Monoclinic ZrPdGeSi from first principles

ZrPdGeSi was modelled from ZrNiGeSi (Pm; itself made from NiSi by substitution) by replacing Ni by Pd.

Method
The geometry is from PBEsol (VASP, 500 eV cutoff) under symmetry constraints.

Computing times, on virtual CPUs of a shared server
Method | k-points | One run
PBEsol (VASP) | 6×12×5 | 3.2 min on 2 CPUs
One run is the wall time to compute the 8-atom cell from scratch, at fixed geometry with those k-points, plus any analysis of its bands, orbitals and charges, which differs between methods.

The density of states is a broadened average over interpolated bands, and can be 20% or more from the value at the Fermi level itself.

Structure
data_ZrPdGeSi
_symmetry_space_group_name_H-M 'Pm'
_symmetry_Int_Tables_number 6
_cell_length_a 6.239
_cell_length_b 3.033
_cell_length_c 7.046
_cell_angle_alpha 90
_cell_angle_beta 90.07
_cell_angle_gamma 90
loop_
_atom_site_label
_atom_site_fract_x
_atom_site_fract_y
_atom_site_fract_z
Si1 0.1776 0 0.4267
Si2 0.3256 0.5 0.9871
Pd1 0.4798 0.5 0.3166
Pd2 0.0069 0.5 0.1871
Ge1 0.8224 0.5 0.5139
Ge2 0.6795 0 0.069
Zr1 0.4968 0 0.6936
Zr2 0.0114 0 0.806

Properties
Method | Formation energy (eV/atom) | Volume per atom (Å³) | Density of states at E_F (states/eV per atom)
PBEsol | −0.542 | 16.67 | 0.52

It has no band gap in PBEsol, and the states at the Fermi level are mainly Zr d and Pd d. The machine-learned potential SevenNet-0 has no result, as it relaxes the parent to another structure.